Relaxed structures: ZrTi2N3

One point defect at a time was put into ZrTi2N3: N vacancy (next to 3 Ti and 3 Zr); Ti vacancy; Zr-on-Ti antisite. The perfect cell has 24 atoms. Its lattice was held, and the atoms relaxed.

A neutral N vacancy (next to 3 Ti and 3 Zr) in ZrTi2N3 (P-3m1), 24-atom cell, relaxed in r2SCAN (VASP):
{"group": "P3m1", "cell": {"a": 6.172, "c": 7.552}, "sites": [["N", "1b", "1/3", "2/3", 0.8174], ["N", "1c", "2/3", "1/3", 0.4983], ["N", "3d", 0.0006, 0.5003, 0.1834], ["N", "3d", 0.1658, 0.3316, 0.499], ["N", "3d", 0.3349, 0.1675, 0.8158], ["Ti", "1a", 0, 0, 0.6568], ["Ti", "1b", "1/3", "2/3", 0.339], ["Ti", "3d", 0.0008, 0.5004, 0.6589], ["Ti", "3d", 0.3456, 0.1728, 0.345], ["Zr", "1c", "2/3", "1/3", 0.0025], ["Zr", "3d", 0.1676, 0.3352, 0.9987]]}

A neutral Ti vacancy in ZrTi2N3 (P-3m1), 24-atom cell, relaxed in r2SCAN (VASP):
{"group": "P3m1", "cell": {"a": 6.172, "c": 7.552}, "sites": [["N", "1a", 0, 0, 0.1814], ["N", "1b", "1/3", "2/3", 0.8167], ["N", "1c", "2/3", "1/3", 0.4998], ["N", "3d", 0.003, 0.5015, 0.1803], ["N", "3d", 0.1734, 0.3468, 0.4941], ["N", "3d", 0.3495, 0.1748, 0.826], ["Ti", "1b", "1/3", "2/3", 0.3292], ["Ti", "3d", 0.3209, 0.1605, 0.3515], ["Ti", "3d", 0.5004, 0.0008, 0.6586], ["Zr", "1c", "2/3", "1/3", 0.0128], ["Zr", "3d", 0.1641, 0.3283, 0.9899]]}

A neutral Zr-on-Ti antisite in ZrTi2N3 (P-3m1), 24-atom cell, relaxed in r2SCAN (VASP):
{"group": "P3m1", "cell": {"a": 6.172, "c": 7.552}, "sites": [["N", "1a", 0, 0, 0.4998], ["N", "1b", "1/3", "2/3", 0.1841], ["N", "1c", "2/3", "1/3", 0.8174], ["N", "3d", 0.1632, 0.3263, 0.8222], ["N", "3d", 0.3333, 0.1667, 0.1824], ["N", "3d", 0.5046, 0.0091, 0.4952], ["Ti", "1c", "2/3", "1/3", 0.342], ["Ti", "3d", 0.1639, 0.3277, 0.3376], ["Ti", "3d", 0.3322, 0.1661, 0.6593], ["Zr", "1a", 0, 0, 0.0012], ["Zr", "1b", "1/3", "2/3", 0.6569], ["Zr", "3d", 0.5007, 0.0014, 0.0029]]}

A neutral Zr-on-Ti antisite in ZrTi2N3 (P-3m1), 24-atom cell, relaxed in PBEsol (Quantum ESPRESSO):
{"group": "P3m1", "cell": {"a": 6.12, "c": 7.491}, "sites": [["N", "1a", 0, 0, 0.1846], ["N", "1b", "1/3", "2/3", 0.8168], ["N", "1c", "2/3", "1/3", 0.4998], ["N", "3d", 0, 0.5, 0.1831], ["N", "3d", 0.1715, 0.3429, 0.495], ["N", "3d", 0.3412, 0.1706, 0.8217], ["Ti", "1b", "1/3", "2/3", 0.341], ["Ti", "3d", 0.3384, 0.1692, 0.3381], ["Ti", "3d", 0.5005, 0.001, 0.6591], ["Zr", "1a", 0, 0, 0.657], ["Zr", "1c", "2/3", "1/3", 0.0021], ["Zr", "3d", 0.1673, 0.3346, 0.0026]]}
